Relaxed structures: Ir4Ni

In Ir4Ni, a fraction x of the Ir atoms was replaced by Pt. Every composition used one cell of 10 atoms with 8 of these sites, and the atoms and the lattice relaxed.

Ir4Ni (C2/m), spin-polarized, relaxed in PBEsol:
{"group": "C2/m", "cell": {"a": 4.655, "b": 2.688, "c": 10.845, "beta": 98.21}, "sites": [["Ir", "4i", 0.1032, 0.5, 0.8097], ["Ir", "4i", 0.2009, 0, 0.6033], ["Ni", "2a", 0, 0, 0]]}

Pt4Ni (C2/m), spin-polarized, relaxed in PBEsol:
{"group": "C2/m", "cell": {"a": 4.734, "b": 2.728, "c": 11.151, "beta": 98.14}, "sites": [["Ni", "2a", 0, 0, 0], ["Pt", "4i", 0.106, 0.5, 0.8163], ["Pt", "4i", 0.2021, 0, 0.6052]]}
